BaLi3 (Pmmm)

BaLi3 was built from BaMg3 (Pmmm) by replacing Mg by Li.

We optimised the atoms and lattice with plane-wave PBEsol in our DFT code, keeping the symmetry. For comparison we relaxed it with the machine-learned potential PET-OMat-S.

Computing times, on virtual CPUs of a shared AMD EPYC server
Method | k-points | One run
PBEsol (our DFT code) | 10×11×4 | 30 s on 1 CPU
r2SCAN (our DFT code) | 10×11×4 | 23 s on 1 CPU
MS-PBEl (VASP) | 10×11×4 | not given
HSE06 (our DFT code) | 8×9×3 | 30 s on 2 CPUs
PET-OMat-S | n/a | under 1 s on 1 CPU
One run is the wall time to compute the 4-atom cell from scratch, at fixed geometry with those k-points, plus any analysis of its bands, orbitals and charges, which differs between methods.

The relaxed crystal lies within 0.1 Å of the higher symmetry P4/mmm. In a test of crystals so near a higher symmetry, about one in twenty had stopped over 1 meV per atom short of its minimum. The plasma energy is the unscreened one, from the bands' slopes on the Fermi surface, which was sampled on a fine grid of its own, and not on the k-mesh. It is not the plasmon's energy, which is shifted by transitions between bands. Among metals that have been measured, Drude fits to optical data mostly come within 10% of such values for simple and noble metals. They are up to about 40% lower for transition metals and their compounds, and lower still for strongly correlated ones. The mean over directions is a root mean square. The product ρλ of resistivity and mean free path follows from the Fermi surface alone, which was sampled on a fine grid of its own, and not on the k-mesh. It assumes one mean free path λ for all electrons, and gives neither ρ nor λ by itself. The smaller it is, the less resistivity a thin film's or wire's surfaces add. As a guide to real films it is rough: among metals that have been measured, fits to resistivity against thickness match it for some, and are larger for most, at times tenfold. The mean over directions is a harmonic one.

The crystal is orthorhombic, Pmmm (No. 47), with a = 3.862 Å, b = 3.913 Å, c = 7.894 Å. Its sites are Li 1c (0, 0, 1/2), 2t (1/2, 1/2, 0.319); Ba 1a (0, 0, 0).

At 0 K, PBEsol finds no imaginary vibration in a supercell of 96 atoms, though PET-OMat-S finds a vibration that is very soft or unstable. In PBEsol it is unstable against its elements.

Property | Method and value
Formation energy (eV/atom) | PBEsol gives 0.047, PET-OMat-S gives 0.051
Volume per atom (Å³) | PBEsol gives 29.82, PET-OMat-S gives 30.88
Drude plasma energy (mean over directions), in eV | PBEsol gives 3.56
Resistivity times mean free path, ρλ (mean over directions), in 10⁻¹⁶ Ω m² | PBEsol gives 17.5

It has no band gap in PBEsol, and the states at the Fermi level are mainly Li s and Ba d. It has none in HSE06 either.